Relaxed structures: AuGaTe2

In AuGaTe2, a fraction x of the Au atoms was replaced by K. Every composition used one cell of 8 atoms with 2 of these sites, and the atoms and the lattice relaxed.

AuGaTe2 (I-42d), relaxed in LDA (SIESTA):
{"group": "I-42d", "cell": {"a": 6.216, "c": 12.226}, "sites": [["Au", "4a", 0, 0, 0], ["Ga", "4b", 0, 0, 0.5], ["Te", "8d", 0.2409, 0.75, 0.625]]}

KAuGa2Te4 (I-4), unstable to distortion according to a learned potential, relaxed in PBEsol (VASP):
{"group": "I-4", "cell": {"a": 7.206, "c": 9.777}, "sites": [["Au", "2a", 0, 0, 0], ["Ga", "2b", 0, 0, 0.5], ["Ga", "2d", 0, 0.5, 0.75], ["K", "2c", 0, 0.5, 0.25], ["Te", "8g", 0.2055, 0.7155, 0.6001]]}

KGaTe2 (I-42d), unstable to distortion according to a learned potential, relaxed in LDA (SIESTA):
{"group": "I-42d", "cell": {"a": 7.792, "c": 8.861}, "sites": [["Ga", "4b", 0, 0, 0.5], ["K", "4a", 0, 0, 0], ["Te", "8d", 0.172, 0.75, 0.625]]}
